Relaxed structures: Ti4C2SSe

In Ti4C2SSe, every Ti atom was replaced by V, Zr or Ru. Each began in the structure of Ti4C2SSe, and the atoms and the lattice relaxed within its symmetry.

Ti4C2SSe (P-6m2), relaxed in LDA (VASP):
{"group": "P-6m2", "cell": {"a": 3.175, "c": 11.285}, "sites": [["C", "2h", "1/3", "2/3", 0.2558], ["S", "1b", 0, 0, 0.5], ["Se", "1e", "2/3", "1/3", 0], ["Ti", "2g", 0, 0, 0.1596], ["Ti", "2i", "2/3", "1/3", 0.3533]]}

Ti4C2SSe (P-6m2), relaxed in vdW-DF2 (VASP):
{"group": "P-6m2", "cell": {"a": 3.316, "c": 11.702}, "sites": [["C", "2h", "1/3", "2/3", 0.256], ["S", "1b", 0, 0, 0.5], ["Se", "1e", "2/3", "1/3", 0], ["Ti", "2g", 0, 0, 0.1622], ["Ti", "2i", "2/3", "1/3", 0.3514]]}

Ti4C2SSe (P-6m2), relaxed in HSE03+SOC (our DFT code):
{"group": "P-6m2", "cell": {"a": 3.21, "c": 11.381}, "sites": [["C", "2h", "1/3", "2/3", 0.2556], ["S", "1b", 0, 0, 0.5], ["Se", "1e", "2/3", "1/3", 0], ["Ti", "2g", 0, 0, 0.1601], ["Ti", "2i", "2/3", "1/3", 0.3522]]}

V4C2SSe (P-6m2), relaxed in PBEsol (our DFT code):
{"group": "P-6m2", "cell": {"a": 3.107, "c": 10.875}, "sites": [["C", "2h", "1/3", "2/3", 0.2571], ["S", "1b", 0, 0, 0.5], ["Se", "1e", "2/3", "1/3", 0], ["V", "2g", 0, 0, 0.1689], ["V", "2i", "2/3", "1/3", 0.3513]]}

V4C2SSe (P-6m2), relaxed in LDA (VASP):
{"group": "P-6m2", "cell": {"a": 3.089, "c": 10.819}, "sites": [["C", "2h", "1/3", "2/3", 0.257], ["S", "1b", 0, 0, 0.5], ["Se", "1e", "2/3", "1/3", 0], ["V", "2g", 0, 0, 0.1685], ["V", "2i", "2/3", "1/3", 0.3515]]}

V4C2SSe (P-6m2), relaxed in vdW-DF2 (VASP):
{"group": "P-6m2", "cell": {"a": 3.265, "c": 11.107}, "sites": [["C", "2h", "1/3", "2/3", 0.2568], ["S", "1b", 0, 0, 0.5], ["Se", "1e", "2/3", "1/3", 0], ["V", "2g", 0, 0, 0.1725], ["V", "2i", "2/3", "1/3", 0.3453]]}

V4C2SSe (P-6m2), relaxed in r2SCAN+SOC (our DFT code):
{"group": "P-6m2", "cell": {"a": 3.158, "c": 10.853}, "sites": [["C", "2h", "1/3", "2/3", 0.2564], ["S", "1b", 0, 0, 0.5], ["Se", "1e", "2/3", "1/3", 0], ["V", "2g", 0, 0, 0.1697], ["V", "2i", "2/3", "1/3", 0.3485]]}

V4C2SSe (P-6m2), relaxed in HSE06 (our DFT code):
{"group": "P-6m2", "cell": {"a": 3.189, "c": 10.526}, "sites": [["C", "2h", "1/3", "2/3", 0.2556], ["S", "1b", 0, 0, 0.5], ["Se", "1e", "2/3", "1/3", 0], ["V", "2g", 0, 0, 0.1716], ["V", "2i", "2/3", "1/3", 0.3427]]}

V4C2SSe (P-6m2), relaxed in HSE03+SOC (our DFT code):
{"group": "P-6m2", "cell": {"a": 3.186, "c": 10.556}, "sites": [["C", "2h", "1/3", "2/3", 0.2556], ["S", "1b", 0, 0, 0.5], ["Se", "1e", "2/3", "1/3", 0], ["V", "2g", 0, 0, 0.1716], ["V", "2i", "2/3", "1/3", 0.3432]]}

Zr4C2SSe (P-6m2), relaxed in r2SCAN (our DFT code):
{"group": "P-6m2", "cell": {"a": 3.453, "c": 12.394}, "sites": [["C", "2h", "1/3", "2/3", 0.2552], ["S", "1b", 0, 0, 0.5], ["Se", "1e", "2/3", "1/3", 0], ["Zr", "2g", 0, 0, 0.1574], ["Zr", "2i", "2/3", "1/3", 0.3531]]}

Zr4C2SSe (P-6m2), relaxed in PBEsol (our DFT code):
{"group": "P-6m2", "cell": {"a": 3.411, "c": 12.308}, "sites": [["C", "2h", "1/3", "2/3", 0.2553], ["S", "1b", 0, 0, 0.5], ["Se", "1e", "2/3", "1/3", 0], ["Zr", "2g", 0, 0, 0.1568], ["Zr", "2i", "2/3", "1/3", 0.3543]]}

Zr4C2SSe (P-6m2), relaxed in LDA (VASP):
{"group": "P-6m2", "cell": {"a": 3.394, "c": 12.247}, "sites": [["C", "2h", "1/3", "2/3", 0.2553], ["S", "1b", 0, 0, 0.5], ["Se", "1e", "2/3", "1/3", 0], ["Zr", "2g", 0, 0, 0.1566], ["Zr", "2i", "2/3", "1/3", 0.3544]]}

Zr4C2SSe (P-6m2), relaxed in vdW-DF2 (VASP):
{"group": "P-6m2", "cell": {"a": 3.536, "c": 12.667}, "sites": [["C", "2h", "1/3", "2/3", 0.2558], ["S", "1b", 0, 0, 0.5], ["Se", "1e", "2/3", "1/3", 0], ["Zr", "2g", 0, 0, 0.1592], ["Zr", "2i", "2/3", "1/3", 0.3522]]}

Zr4C2SSe (P-6m2), relaxed in r2SCAN+SOC (our DFT code):
{"group": "P-6m2", "cell": {"a": 3.453, "c": 12.393}, "sites": [["C", "2h", "1/3", "2/3", 0.2552], ["S", "1b", 0, 0, 0.5], ["Se", "1e", "2/3", "1/3", 0], ["Zr", "2g", 0, 0, 0.1574], ["Zr", "2i", "2/3", "1/3", 0.3531]]}

Zr4C2SSe (P-6m2), relaxed in HSE06 (our DFT code):
{"group": "P-6m2", "cell": {"a": 3.433, "c": 12.339}, "sites": [["C", "2h", "1/3", "2/3", 0.2553], ["S", "1b", 0, 0, 0.5], ["Se", "1e", "2/3", "1/3", 0], ["Zr", "2g", 0, 0, 0.1573], ["Zr", "2i", "2/3", "1/3", 0.3531]]}

Zr4C2SSe (P-6m2), relaxed in HSE03+SOC (our DFT code):
{"group": "P-6m2", "cell": {"a": 3.434, "c": 12.346}, "sites": [["C", "2h", "1/3", "2/3", 0.2553], ["S", "1b", 0, 0, 0.5], ["Se", "1e", "2/3", "1/3", 0], ["Zr", "2g", 0, 0, 0.1573], ["Zr", "2i", "2/3", "1/3", 0.3532]]}

Ru4C2SSe (P-6m2), relaxed in PBEsol (our DFT code):
{"group": "P-6m2", "cell": {"a": 3.242, "c": 11.083}, "sites": [["C", "2h", "1/3", "2/3", 0.2576], ["Ru", "2g", 0, 0, 0.1758], ["Ru", "2i", "2/3", "1/3", 0.3437], ["S", "1b", 0, 0, 0.5], ["Se", "1e", "2/3", "1/3", 0]]}

Ru4C2SSe (P-6m2), relaxed in LDA (VASP):
{"group": "P-6m2", "cell": {"a": 3.237, "c": 10.979}, "sites": [["C", "2h", "1/3", "2/3", 0.2576], ["Ru", "2g", 0, 0, 0.1754], ["Ru", "2i", "2/3", "1/3", 0.3438], ["S", "1b", 0, 0, 0.5], ["Se", "1e", "2/3", "1/3", 0]]}

Ru4C2SSe (P-6m2), relaxed in vdW-DF2 (VASP):
{"group": "P-6m2", "cell": {"a": 3.383, "c": 11.565}, "sites": [["C", "2h", "1/3", "2/3", 0.2578], ["Ru", "2g", 0, 0, 0.1771], ["Ru", "2i", "2/3", "1/3", 0.3415], ["S", "1b", 0, 0, 0.5], ["Se", "1e", "2/3", "1/3", 0]]}

Ru4C2SSe (P-6m2), relaxed in r2SCAN+SOC (our DFT code):
{"group": "P-6m2", "cell": {"a": 3.286, "c": 11.021}, "sites": [["C", "2h", "1/3", "2/3", 0.2571], ["Ru", "2g", 0, 0, 0.1746], ["Ru", "2i", "2/3", "1/3", 0.3425], ["S", "1b", 0, 0, 0.5], ["Se", "1e", "2/3", "1/3", 0]]}

Ru4C2SSe (P-6m2), relaxed in HSE06 (our DFT code):
{"group": "P-6m2", "cell": {"a": 3.266, "c": 10.86}, "sites": [["C", "2h", "1/3", "2/3", 0.2568], ["Ru", "2g", 0, 0, 0.1737], ["Ru", "2i", "2/3", "1/3", 0.3436], ["S", "1b", 0, 0, 0.5], ["Se", "1e", "2/3", "1/3", 0]]}

Ru4C2SSe (P-6m2), relaxed in HSE03+SOC (our DFT code):
{"group": "P-6m2", "cell": {"a": 3.268, "c": 10.871}, "sites": [["C", "2h", "1/3", "2/3", 0.2567], ["Ru", "2g", 0, 0, 0.174], ["Ru", "2i", "2/3", "1/3", 0.3443], ["S", "1b", 0, 0, 0.5], ["Se", "1e", "2/3", "1/3", 0]]}

V4C2SSe (P-6m2), held on the lattice of Ti4C2SSe, relaxed in r2SCAN (our DFT code):
{"group": "P-6m2", "cell": {"a": 3.233, "c": 11.432}, "sites": [["C", "2h", "1/3", "2/3", 0.2571], ["S", "1b", 0, 0, 0.5], ["Se", "1e", "2/3", "1/3", 0], ["V", "2g", 0, 0, 0.1741], ["V", "2i", "2/3", "1/3", 0.3443]]}

V4C2SSe (P-6m2), held on the lattice of Ti4C2SSe, relaxed in PBEsol (our DFT code):
{"group": "P-6m2", "cell": {"a": 3.195, "c": 11.359}, "sites": [["C", "2h", "1/3", "2/3", 0.258], ["S", "1b", 0, 0, 0.5], ["Se", "1e", "2/3", "1/3", 0], ["V", "2g", 0, 0, 0.1732], ["V", "2i", "2/3", "1/3", 0.3482]]}

V4C2SSe (P-6m2), held on the lattice of Ti4C2SSe, relaxed in LDA (VASP):
{"group": "P-6m2", "cell": {"a": 3.175, "c": 11.285}, "sites": [["C", "2h", "1/3", "2/3", 0.2579], ["S", "1b", 0, 0, 0.5], ["Se", "1e", "2/3", "1/3", 0], ["V", "2g", 0, 0, 0.1726], ["V", "2i", "2/3", "1/3", 0.3488]]}

V4C2SSe (P-6m2), held on the lattice of Ti4C2SSe, relaxed in vdW-DF2 (VASP):
{"group": "P-6m2", "cell": {"a": 3.316, "c": 11.702}, "sites": [["C", "2h", "1/3", "2/3", 0.2578], ["S", "1b", 0, 0, 0.5], ["Se", "1e", "2/3", "1/3", 0], ["V", "2g", 0, 0, 0.1771], ["V", "2i", "2/3", "1/3", 0.3431]]}

V4C2SSe (P-6m2), held on the lattice of Ti4C2SSe, relaxed in r2SCAN+SOC (our DFT code):
{"group": "P-6m2", "cell": {"a": 3.233, "c": 11.432}, "sites": [["C", "2h", "1/3", "2/3", 0.2571], ["S", "1b", 0, 0, 0.5], ["Se", "1e", "2/3", "1/3", 0], ["V", "2g", 0, 0, 0.1742], ["V", "2i", "2/3", "1/3", 0.3444]]}

V4C2SSe (P-6m2), held on the lattice of Ti4C2SSe, relaxed in HSE06 (our DFT code):
{"group": "P-6m2", "cell": {"a": 3.208, "c": 11.372}, "sites": [["C", "2h", "1/3", "2/3", 0.2565], ["S", "1b", 0, 0, 0.5], ["Se", "1e", "2/3", "1/3", 0], ["V", "2g", 0, 0, 0.1764], ["V", "2i", "2/3", "1/3", 0.3405]]}

V4C2SSe (P-6m2), held on the lattice of Ti4C2SSe, relaxed in HSE03+SOC (our DFT code):
{"group": "P-6m2", "cell": {"a": 3.21, "c": 11.382}, "sites": [["C", "2h", "1/3", "2/3", 0.2568], ["S", "1b", 0, 0, 0.5], ["Se", "1e", "2/3", "1/3", 0], ["V", "2g", 0, 0, 0.1764], ["V", "2i", "2/3", "1/3", 0.3413]]}
